Crystal record: IrPtNi2Si2 (P4mm)

IrPtNi2Si2 was derived from IrPdNi2Si2 (P4mm) by replacing Pd by Pt.

Method
We optimised the atoms and lattice with plane-wave r2SCAN in our DFT code, keeping the symmetry. For comparison we relaxed it with the hybrid HSE06 (our DFT code) and PBEsol (our DFT code).

Computing times, on virtual CPUs of a shared AMD EPYC server
Method | k-points | One run
r2SCAN (our DFT code) | 11×11×6 | 60 s on 1 CPU
r2SCAN (VASP) | 11×11×6 | not given
PBEsol (our DFT code) | 11×11×6 | 42 s on 1 CPU
r2SCAN+SOC (VASP) | 11×11×6 | not given
r2SCAN (our DFT code, second run) | 11×11×6 | 39 s on 1 CPU
HSE06 (our DFT code) | 9×9×5 | 46 s on 4 CPUs
RPA@r2SCAN (VASP) | n/a | not given
PBEsol+DMFT (w2dynamics) | 14×14×8 | not given
One run is the wall time to compute the 6-atom cell from scratch, at fixed geometry with those k-points, plus any analysis of its bands, orbitals and charges, which differs between methods. The RPA's time for a cell covers about twenty starts of its program, on the primitive cell and several k-meshes, which count as one run. DMFT's k-points and times are for primitive cells, which can have fewer atoms, and one run covers its bands and all the iterations of its loop.

The properties listed below are for a state with no moment on Ni. HSE06 tends to make a metal's bands too wide and its moments too large, so a GGA is often nearer to measurement. The density of states is a broadened average over interpolated bands, and can be 20% or more from the value at the Fermi level itself.

Structure
data_IrPtNi2Si2
_symmetry_space_group_name_H-M 'P4mm'
_symmetry_Int_Tables_number 99
_cell_length_a 3.517
_cell_length_b 3.517
_cell_length_c 6.018
_cell_angle_alpha 90
_cell_angle_beta 90
_cell_angle_gamma 90
loop_
_atom_site_label
_atom_site_fract_x
_atom_site_fract_y
_atom_site_fract_z
Si1 0 0 0.7501
Si2 0.5 0.5 0.248
Ni1 0 0.5 0.0003
Pt1 0.5 0.5 0.6396
Ir1 0 0 0.3584

Properties
Property | r2SCAN | HSE06 | PBEsol
Formation energy (eV/atom) | −0.593 | −0.685 | −0.633
Volume per atom (Å³) | 12.41 | 12.29 | 12.32
Bulk modulus (GPa) | n/a | 253 | 251
Density of states at E_F (states/eV per atom) | 0.39 | 0.28 | 0.41
Shear modulus (GPa) | n/a | 84 | 79
Debye temperature from elasticity (K) | n/a | 374 | 363

It has no band gap in r2SCAN, and the states at the Fermi level are mainly Ni d and Ir d. It has none in HSE06 either. The machine-learned potential SevenNet-l3i5 disagrees on the shear modulus, giving 56 GPa. Dynamical mean-field theory (PBEsol+DMFT in w2dynamics; U = 8.5 eV and J = 0.93 eV on Ni d) describes the paramagnet at 600 K. Such results depend on U and J. The paramagnet is a Fermi liquid. It has a mass enhancement of 1.2 and no large unscreened d moment.

Stability
At 0 K, r2SCAN finds no imaginary vibration at the zone centre. The RPA's numerical error is about 5 meV per atom in a crystal with a clear gap and 15 in one without, or at times three times that, so it doesn't resolve smaller differences. Its formation energies count from magnetic elements whose own energies can be 0.1 to 0.2 eV per atom off. In RPA@r2SCAN (VASP), at the r2SCAN geometry, this crystal's formation energy from the elements is −0.509 eV/atom.